Relaxed structures: GaAlAsSb

In GaAlAsSb, every Ga atom was replaced by B or In. Each began in the structure of GaAlAsSb, and the atoms and the lattice relaxed within its symmetry.

BAlAsSb (Pmm2), relaxed in PBE (VASP):
{"group": "Pmm2", "cell": {"a": 3.829, "b": 3.883, "c": 5.711}, "sites": [["Al", "1d", 0.5, 0.5, 0.4785], ["As", "1c", 0.5, 0, 0.2161], ["B", "1a", 0, 0, 0.0151], ["Sb", "1b", 0, 0.5, 0.7903]]}

InAlAsSb (Pmm2), relaxed in PBE (VASP):
{"group": "Pmm2", "cell": {"a": 4.349, "b": 4.399, "c": 6.202}, "sites": [["Al", "1d", 0.5, 0.5, 0.5171], ["As", "1b", 0, 0.5, 0.7309], ["In", "1a", 0, 0, 0.9818], ["Sb", "1c", 0.5, 0, 0.2702]]}

InAlAsSb (Pmm2), held on the lattice of GaAlAsSb, relaxed in PBE (VASP):
{"group": "Pmm2", "cell": {"a": 4.231, "b": 4.239, "c": 5.982}, "sites": [["Al", "1d", 0.5, 0.5, 0.5194], ["As", "1b", 0, 0.5, 0.7289], ["In", "1a", 0, 0, 0.9816], ["Sb", "1c", 0.5, 0, 0.2701]]}
